Co4CuAgSn8 (C2/m)

This crystal was derived from Co2CuSn4 (R-3m) by replacing 50% of the Cu by Ag in an ordered pattern.

The geometry is from r2SCAN (VASP, 500 eV cutoff) under symmetry constraints. Values from PBEsol (VASP) and the machine-learned potential MACE-MPA-0 follow a separate relaxation.

Computing times, on virtual CPUs of a shared Intel Xeon server
Method | k-points | One run
r2SCAN (VASP) | 7×4×7 | 6.4 min on 16 CPUs
PBEsol (VASP) | 7×4×7 | 2.9 min on 16 CPUs
MACE-MPA-0 | n/a | under 1 s on 1 CPU
One run is the wall time to compute the 14-atom cell from scratch, at fixed geometry with those k-points, plus any analysis of its bands, orbitals and charges, which differs between methods.

The properties listed below are for a state with no moment on Co. The density of states is a broadened average over interpolated bands, and can be 20% or more from the value at the Fermi level itself.

data_Co4CuAgSn8
_symmetry_space_group_name_H-M 'C2/m'
_symmetry_Int_Tables_number 12
_cell_length_a 18.025
_cell_length_b 4.138
_cell_length_c 7.192
_cell_angle_alpha 90
_cell_angle_beta 97.63
_cell_angle_gamma 90
loop_
_atom_site_label
_atom_site_fract_x
_atom_site_fract_y
_atom_site_fract_z
Co1 0.1486 0 0.05
Co2 0.3554 0 0.4496
Ag1 0 0 0
Cu1 0 0.5 0.5
Sn1 0.2998 0 0.1005
Sn2 0.2008 0 0.4011
Sn3 0.0818 0 0.6876
Sn4 0.5858 0 0.2022

Property | r2SCAN | PBEsol | MACE-MPA-0
Formation energy (eV/atom) | 0.073 | −0.089 | −0.038
Volume per atom (Å³) | 18.99 | 18.61 | 19.50
Bulk modulus (GPa) | n/a | n/a | 86
Density of states within 0.4 eV of E_F (states/eV per atom) | 0.58 | 0.61 | n/a

It has no band gap in r2SCAN, and the states at the Fermi level are mainly Co d.

At 0 K, MACE-MPA-0 finds no imaginary vibration in a supercell of 28 atoms. In r2SCAN it is unstable against its elements.